Relaxed structures: ScB2

In ScB2, one Sc atom in 8 was replaced by Na, V or Pb. All runs used one cell of 24 atoms, in which the atoms and the lattice relaxed.

ScB2 (P6/mmm), relaxed in BEEF-vdW (VASP):
{"group": "P6/mmm", "cell": {"a": 3.138, "c": 3.522}, "sites": [["B", "2d", "1/3", "2/3", 0.5], ["Sc", "1a", 0, 0, 0]]}

Na substituting for Sc in ScB2 (P6/mmm), 1 in 8, relaxed in r2SCAN (our DFT code):
{"group": "P6/mmm", "cell": {"a": 6.274, "c": 7.13}, "sites": [["B", "4h", "1/3", "2/3", 0.2479], ["B", "12o", 0.167, 0.3341, 0.2571], ["Na", "1a", 0, 0, 0], ["Sc", "1b", 0, 0, 0.5], ["Sc", "3f", 0, 0.5, 0], ["Sc", "3g", 0, 0.5, 0.5]]}

Na substituting for Sc in ScB2 (P6/mmm), 1 in 8, relaxed in PBEsol (our DFT code):
{"group": "P6/mmm", "cell": {"a": 6.241, "c": 7.054}, "sites": [["B", "4h", "1/3", "2/3", 0.2485], ["B", "12o", 0.1671, 0.3343, 0.2573], ["Na", "1a", 0, 0, 0], ["Sc", "1b", 0, 0, 0.5], ["Sc", "3f", 0, 0.5, 0], ["Sc", "3g", 0, 0.5, 0.5]]}

Na substituting for Sc in ScB2 (P6/mmm), 1 in 8, relaxed in BEEF-vdW (VASP):
{"group": "P6/mmm", "cell": {"a": 6.269, "c": 7.126}, "sites": [["B", "4h", "1/3", "2/3", 0.2486], ["B", "12o", 0.1671, 0.3341, 0.257], ["Na", "1a", 0, 0, 0], ["Sc", "1b", 0, 0, 0.5], ["Sc", "3f", 0, 0.5, 0], ["Sc", "3g", 0, 0.5, 0.5]]}

Na substituting for Sc in ScB2 (P6/mmm), 1 in 8, relaxed in HSE06 (our DFT code):
{"group": "P6/mmm", "cell": {"a": 6.265, "c": 7.096}, "sites": [["B", "4h", "1/3", "2/3", 0.247], ["B", "12o", 0.1671, 0.3342, 0.2578], ["Na", "1a", 0, 0, 0], ["Sc", "1b", 0, 0, 0.5], ["Sc", "3f", 0, 0.5, 0], ["Sc", "3g", 0, 0.5, 0.5]]}

V substituting for Sc in ScB2 (P6/mmm), 1 in 8, relaxed in r2SCAN (our DFT code):
{"group": "P6/mmm", "cell": {"a": 6.233, "c": 6.927}, "sites": [["B", "4h", "1/3", "2/3", 0.2457], ["B", "12o", 0.164, 0.328, 0.2441], ["Sc", "1b", 0, 0, 0.5], ["Sc", "3f", 0, 0.5, 0], ["Sc", "3g", 0, 0.5, 0.5], ["V", "1a", 0, 0, 0]]}

V substituting for Sc in ScB2 (P6/mmm), 1 in 8, relaxed in PBEsol (our DFT code):
{"group": "P6/mmm", "cell": {"a": 6.205, "c": 6.836}, "sites": [["B", "4h", "1/3", "2/3", 0.2458], ["B", "12o", 0.1642, 0.3283, 0.2437], ["Sc", "1b", 0, 0, 0.5], ["Sc", "3f", 0, 0.5, 0], ["Sc", "3g", 0, 0.5, 0.5], ["V", "1a", 0, 0, 0]]}

V substituting for Sc in ScB2 (P6/mmm), 1 in 8, relaxed in BEEF-vdW (VASP):
{"group": "P6/mmm", "cell": {"a": 6.231, "c": 6.914}, "sites": [["B", "4h", "1/3", "2/3", 0.2459], ["B", "12o", 0.1642, 0.3284, 0.2441], ["Sc", "1b", 0, 0, 0.5], ["Sc", "3f", 0, 0.5, 0], ["Sc", "3g", 0, 0.5, 0.5], ["V", "1a", 0, 0, 0]]}

V substituting for Sc in ScB2 (P6/mmm), 1 in 8, relaxed in HSE06 (our DFT code):
{"group": "P6/mmm", "cell": {"a": 6.219, "c": 6.887}, "sites": [["B", "4h", "1/3", "2/3", 0.2456], ["B", "12o", 0.1637, 0.3275, 0.2438], ["Sc", "1b", 0, 0, 0.5], ["Sc", "3f", 0, 0.5, 0], ["Sc", "3g", 0, 0.5, 0.5], ["V", "1a", 0, 0, 0]]}

Pb substituting for Sc in ScB2 (P6/mmm), 1 in 8, relaxed in r2SCAN (our DFT code):
{"group": "P6/mmm", "cell": {"a": 6.274, "c": 7.302}, "sites": [["B", "4h", "1/3", "2/3", 0.2498], ["B", "12o", 0.1693, 0.3385, 0.2664], ["Pb", "1a", 0, 0, 0], ["Sc", "1b", 0, 0, 0.5], ["Sc", "3f", 0, 0.5, 0], ["Sc", "3g", 0, 0.5, 0.5]]}

Pb substituting for Sc in ScB2 (P6/mmm), 1 in 8, relaxed in PBEsol (our DFT code):
{"group": "P6/mmm", "cell": {"a": 6.242, "c": 7.192}, "sites": [["B", "4h", "1/3", "2/3", 0.2495], ["B", "12o", 0.1693, 0.3387, 0.2659], ["Pb", "1a", 0, 0, 0], ["Sc", "1b", 0, 0, 0.5], ["Sc", "3f", 0, 0.5, 0], ["Sc", "3g", 0, 0.5, 0.5]]}

Pb substituting for Sc in ScB2 (P6/mmm), 1 in 8, relaxed in BEEF-vdW (VASP):
{"group": "P6/mmm", "cell": {"a": 6.27, "c": 7.297}, "sites": [["B", "4h", "1/3", "2/3", 0.2501], ["B", "12o", 0.1693, 0.3386, 0.2665], ["Pb", "1a", 0, 0, 0], ["Sc", "1b", 0, 0, 0.5], ["Sc", "3f", 0, 0.5, 0], ["Sc", "3g", 0, 0.5, 0.5]]}

Pb substituting for Sc in ScB2 (P6/mmm), 1 in 8, relaxed in HSE06 (our DFT code):
{"group": "P6/mmm", "cell": {"a": 6.263, "c": 7.261}, "sites": [["B", "4h", "1/3", "2/3", 0.2494], ["B", "12o", 0.1691, 0.3382, 0.2664], ["Pb", "1a", 0, 0, 0], ["Sc", "1b", 0, 0, 0.5], ["Sc", "3f", 0, 0.5, 0], ["Sc", "3g", 0, 0.5, 0.5]]}
